Relaxed structures: TlCuMnSe2

In TlCuMnSe2, one Mn atom in 5 was replaced by Al, In or Bi. All runs used one cell of 25 atoms, in which the atoms and the lattice relaxed.

TlCuMnSe2 (I-4m2), spin-polarized, not the ground state, relaxed in r2SCAN+rVV10:
{"group": "I-4m2", "cell": {"a": 4.032, "c": 13.858}, "sites": [["Cu", "2d", 0, 0.5, 0.75], ["Mn", "2c", 0, 0.5, 0.25], ["Se", "4e", 0, 0, 0.3598], ["Tl", "2a", 0, 0, 0]]}

TlCuMnSe2 (I-4m2), spin-polarized, not the ground state, relaxed in HSE06:
{"group": "I-4m2", "cell": {"a": 4.119, "c": 14.047}, "sites": [["Cu", "2d", 0, 0.5, 0.75], ["Mn", "2c", 0, 0.5, 0.25], ["Se", "4e", 0, 0, 0.3579], ["Tl", "2a", 0, 0, 0]]}

TlCuMnSe2 (I-4m2), spin-polarized, not the ground state, relaxed in HISS:
{"group": "I-4m2", "cell": {"a": 4.124, "c": 13.985}, "sites": [["Cu", "2d", 0, 0.5, 0.75], ["Mn", "2c", 0, 0.5, 0.25], ["Se", "4e", 0, 0, 0.3581], ["Tl", "2a", 0, 0, 0]]}

Al substituting for Mn in TlCuMnSe2 (I-4m2), 1 in 5, spin-polarized, not the ground state, relaxed in r2SCAN:
{"group": "I-4", "cell": {"a": 9.037, "c": 14.065}, "sites": [["Al", "2d", 0, 0.5, 0.75], ["Cu", "2c", 0, 0.5, 0.25], ["Cu", "8g", 0.1027, 0.8108, 0.7505], ["Mn", "8g", 0.1058, 0.798, 0.2527], ["Se", "4e", 0, 0, 0.3589], ["Se", "8g", 0.093, 0.2973, 0.1405], ["Se", "8g", 0.0949, 0.3115, 0.8535], ["Tl", "2a", 0, 0, 0], ["Tl", "8g", 0.0939, 0.2975, 0.4936]]}

Al substituting for Mn in TlCuMnSe2 (I-4m2), 1 in 5, spin-polarized, not the ground state, relaxed in PBEsol:
{"group": "I-4", "cell": {"a": 8.833, "c": 13.775}, "sites": [["Al", "2d", 0, 0.5, 0.75], ["Cu", "2c", 0, 0.5, 0.25], ["Cu", "8g", 0.1019, 0.8091, 0.7509], ["Mn", "8g", 0.1048, 0.7975, 0.2526], ["Se", "4e", 0, 0, 0.3615], ["Se", "8g", 0.0936, 0.2976, 0.1377], ["Se", "8g", 0.097, 0.308, 0.8573], ["Tl", "2a", 0, 0, 0], ["Tl", "8g", 0.0956, 0.2973, 0.4935]]}

Al substituting for Mn in TlCuMnSe2 (I-4m2), 1 in 5, spin-polarized, not the ground state, relaxed in r2SCAN+rVV10:
{"group": "I-4", "cell": {"a": 8.967, "c": 13.88}, "sites": [["Al", "2d", 0, 0.5, 0.75], ["Cu", "2c", 0, 0.5, 0.25], ["Cu", "8g", 0.1025, 0.81, 0.7509], ["Mn", "8g", 0.1053, 0.7979, 0.2522], ["Se", "4e", 0, 0, 0.3605], ["Se", "8g", 0.0938, 0.2978, 0.1384], ["Se", "8g", 0.0953, 0.3112, 0.8557], ["Tl", "2a", 0, 0, 0], ["Tl", "8g", 0.097, 0.2968, 0.4948]]}

In substituting for Mn in TlCuMnSe2 (I-4m2), 1 in 5, spin-polarized, not the ground state, relaxed in r2SCAN:
{"group": "I-4", "cell": {"a": 9.16, "c": 14.082}, "sites": [["Cu", "2c", 0, 0.5, 0.25], ["Cu", "8g", 0.1027, 0.805, 0.7496], ["In", "2d", 0, 0.5, 0.75], ["Mn", "8g", 0.0948, 0.7998, 0.2478], ["Se", "4e", 0, 0, 0.357], ["Se", "8g", 0.1054, 0.303, 0.1432], ["Se", "8g", 0.106, 0.2865, 0.863], ["Tl", "2a", 0, 0, 0], ["Tl", "8g", 0.1039, 0.3007, 0.4963]]}

In substituting for Mn in TlCuMnSe2 (I-4m2), 1 in 5, spin-polarized, not the ground state, relaxed in PBEsol:
{"group": "I-4", "cell": {"a": 8.925, "c": 13.764}, "sites": [["Cu", "2c", 0, 0.5, 0.25], ["Cu", "8g", 0.1029, 0.8073, 0.7498], ["In", "2d", 0, 0.5, 0.75], ["Mn", "8g", 0.0978, 0.7984, 0.2499], ["Se", "4e", 0, 0, 0.3608], ["Se", "8g", 0.1017, 0.3012, 0.1394], ["Se", "8g", 0.1053, 0.2877, 0.865], ["Tl", "2a", 0, 0, 0], ["Tl", "8g", 0.097, 0.3004, 0.4958]]}

In substituting for Mn in TlCuMnSe2 (I-4m2), 1 in 5, spin-polarized, not the ground state, relaxed in r2SCAN+rVV10:
{"group": "I-4", "cell": {"a": 9.078, "c": 13.904}, "sites": [["Cu", "2c", 0, 0.5, 0.25], ["Cu", "8g", 0.1022, 0.8042, 0.7498], ["In", "2d", 0, 0.5, 0.75], ["Mn", "8g", 0.0952, 0.7998, 0.2478], ["Se", "4e", 0, 0, 0.359], ["Se", "8g", 0.1054, 0.3028, 0.1412], ["Se", "8g", 0.1058, 0.2869, 0.8652], ["Tl", "2a", 0, 0, 0], ["Tl", "8g", 0.1016, 0.3012, 0.4975]]}

Bi substituting for Mn in TlCuMnSe2 (I-4m2), 1 in 5, spin-polarized, not the ground state, relaxed in r2SCAN:
25
Lattice="8.209 4.1976 -0.161 3.9991 -8.1837 -0.0945 -5.9592 1.9831 -7.0177" pbc="T T T"
Tl -2.176 -1.942 -6.881
Se 4.323 -3.795 -5.494
Se 0.037 -0.161 -5.192
Se 4.207 0.117 -5.168
Se 4.335 4.254 -5.106
Se 0.145 -4.168 -4.801
Cu 0.387 2.082 -4.481
Mn 6.203 -3.908 -3.839
Cu 4.076 -1.987 -3.713
Mn 2.14 0.03 -3.721
Cu 4.153 2.16 -3.709
Mn 6.19 0.084 -3.614
Cu 8.142 -2.009 -3.487
Cu 0.053 -2.019 -3.43
Mn -1.786 0.199 -3.42
Bi 2.443 -4.798 -3.286
Se 1.907 2.173 -2.39
Se 6.19 2.18 -2.224
Se 6.025 -1.991 -2.147
Se 2.131 -1.814 -2.07
Se 9.753 -2.472 -1.643
Tl 7.783 -4.35 -0.186
Tl 4.066 0.044 -0.243
Tl 8.115 0.178 -0.206
Tl 0.169 0.041 -0.006

Bi substituting for Mn in TlCuMnSe2 (I-4m2), 1 in 5, spin-polarized, not the ground state, relaxed in PBEsol:
25
Lattice="7.993 4.0991 -0.117 3.8898 -7.9846 -0.1012 -5.8257 1.9133 -6.8926" pbc="T T T"
Tl -1.677 -5.946 -6.961
Tl -2.124 -1.938 -6.826
Se 4.182 -3.677 -5.445
Se 0.001 -0.223 -5.142
Se 4.097 0.11 -5.095
Se 4.229 4.156 -5.002
Se 0.131 -4.067 -4.674
Cu 0.375 2.007 -4.474
Mn 6.005 -3.808 -3.79
Mn 2.055 0.018 -3.682
Cu 3.958 -1.938 -3.645
Cu 3.999 2.098 -3.624
Mn 5.999 0.072 -3.486
Cu 7.91 -1.993 -3.367
Cu 0.011 -1.956 -3.345
Mn -1.726 0.203 -3.347
Bi 2.448 -4.692 -3.144
Se 1.785 2.112 -2.347
Se 5.96 2.139 -2.117
Se 5.822 -1.975 -2.04
Se 2.049 -1.727 -1.997
Se 9.488 -2.498 -1.528
Tl 7.484 -4.337 -0.204
Tl 7.953 0.203 -0.2
Tl 4.011 0.055 -0.101

Bi substituting for Mn in TlCuMnSe2 (I-4m2), 1 in 5, spin-polarized, not the ground state, relaxed in r2SCAN+rVV10:
25
Lattice="8.1247 4.1606 -0.1487 3.9592 -8.1139 -0.0949 -5.9051 1.9622 -6.9307" pbc="T T T"
Tl -5.704 2.042 -6.928
Tl -2.113 -1.972 -6.842
Se 4.272 -3.745 -5.458
Se 0.035 -0.183 -5.162
Se 4.151 0.111 -5.112
Se 4.29 4.209 -5.059
Se 0.138 -4.135 -4.76
Cu 0.376 2.06 -4.48
Mn 6.132 -3.871 -3.79
Cu 4.021 -1.979 -3.657
Mn 2.101 0.021 -3.66
Cu 4.09 2.138 -3.645
Mn 6.115 0.076 -3.548
Cu 0.041 -2.007 -3.385
Cu 8.055 -2.001 -3.433
Mn -1.762 0.196 -3.379
Bi 2.439 -4.751 -3.242
Se 1.84 2.156 -2.338
Se 6.105 2.16 -2.158
Se 5.951 -1.984 -2.077
Se 2.091 -1.805 -2.002
Se 9.658 -2.456 -1.59
Tl 7.687 -4.324 -0.186
Tl 4.038 0.065 -0.183
Tl 8.079 0.198 -0.203

Bi substituting for Mn in TlCuMnSe2 (I-4m2), 1 in 5, spin-polarized, not the ground state, relaxed in HSE06:
25
Lattice="8.3245 4.2657 -0.151 4.0347 -8.275 -0.0661 -6.0507 2.0115 -7.0738" pbc="T T T"
Tl -2.245 -1.972 -6.848
Se 4.362 -3.825 -5.493
Se 0.043 -0.132 -5.195
Se 4.26 0.14 -5.161
Se 4.379 4.328 -5.132
Se 0.14 -4.212 -4.84
Cu 0.415 2.134 -4.499
Mn 6.26 -3.94 -3.821
Cu 4.135 -1.988 -3.703
Mn 2.161 0.045 -3.705
Cu 4.212 2.213 -3.706
Mn 6.269 0.107 -3.609
Cu 8.232 -2.016 -3.5
Mn -1.85 0.166 -3.451
Bi 2.417 -4.765 -3.36
Cu 0.077 -2.062 -3.43
Se 1.931 2.221 -2.388
Se 6.291 2.224 -2.206
Se 6.12 -1.985 -2.137
Se 2.174 -1.849 -2.053
Se 9.918 -2.386 -1.661
Tl 7.945 -4.335 -0.242
Tl 4.042 0.003 -0.203
Tl 8.169 0.134 -0.235
Tl 0.073 -0.019 -0.026

Bi substituting for Mn in TlCuMnSe2 (I-4m2), 1 in 5, spin-polarized, not the ground state, relaxed in HISS:
25
Lattice="8.3301 4.295 -0.1095 4.0152 -8.2894 -0.0661 -6.0719 1.9901 -7.0523" pbc="T T T"
Tl -2.241 -1.921 -6.899
Se 4.329 -3.827 -5.455
Se 0.03 -0.134 -5.165
Se 4.261 0.151 -5.122
Se 4.374 4.335 -5.085
Se 0.164 -4.238 -4.791
Cu 0.392 2.141 -4.52
Mn 6.229 -3.946 -3.779
Cu 4.111 -1.989 -3.672
Mn 2.149 0.048 -3.683
Cu 4.213 2.216 -3.664
Mn 6.26 0.104 -3.565
Cu 8.212 -2.031 -3.452
Cu 0.078 -2.086 -3.393
Mn -1.876 0.114 -3.432
Bi 2.403 -4.794 -3.311
Se 1.916 2.222 -2.365
Se 6.283 2.21 -2.151
Se 6.096 -1.99 -2.101
Se 2.161 -1.846 -2.023
Se 9.888 -2.395 -1.615
Tl 7.925 -4.344 -0.203
Tl 3.97 0.037 -0.175
Tl 8.175 0.153 -0.202
Tl 0.035 0.01 -0.005
